Relaxed structures: W4SSe7

The amount of Bi in W4SSe7 was varied, by putting it in place of one Se atom (site 6 of 7) in cells of 24 and 12 atoms. In each cell the atoms and the lattice relaxed.

Bi substituting for Se (site 6 of 7) in W4SSe7 (Pm), 7.14% Bi, spin-polarized, relaxed in PBE+D3(BJ) (VASP):
24
Lattice="3.2698 0.0003 -5.6648 3.2698 -0.0003 5.6648 3.2698 -12.9463 -0.0018" pbc="T T T"
Se 4.902 -4.777 -4.722
Se 6.54 -11.464 -3.769
W 3.27 -3.107 -3.752
W 6.54 -9.766 -1.888
Bi 6.54 -5.276 -1.887
Se 3.27 -4.82 -1.89
S 3.27 -1.582 -1.89
Se 4.908 -11.469 -0.952
Se 8.171 -11.469 -0.952
W 1.624 -3.088 -0.975
W 4.916 -3.088 -0.975
Se 4.893 -8.09 -0.937
W 4.91 -9.784 0.945
W 8.169 -9.784 0.945
Se 4.907 -4.777 0.943
Se 1.634 -1.419 0.939
Se 4.906 -1.419 0.939
Se 6.54 -11.474 1.892
Se 3.27 -8.091 1.872
Se 6.54 -8.077 1.886
W 3.27 -3.088 1.926
W 6.54 -9.78 3.771
S 3.27 -1.579 3.78
Se 4.917 -8.09 4.728

Bi substituting for Se (site 6 of 7) in W4SSe7 (Pm), 14.3% Bi, relaxed in PBE+D3(BJ) (VASP):
12
Lattice="-3.242 0 0 0 0.0059 -5.6833 0 -13.2289 0.0113" pbc="T T T"
W -1.621 -10.017 -4.722
Se -1.621 -4.776 -4.748
Se -1.621 -1.402 -4.747
Se 0 -11.708 -3.766
Se 0 -8.313 -3.782
W 0 -3.095 -3.76
W 0 -10.006 -1.884
Bi 0 -5.337 -1.915
S 0 -1.576 -1.893
W -1.621 -3.076 -0.962
Se -1.621 -11.709 -0.939
Se -1.621 -8.324 -0.915
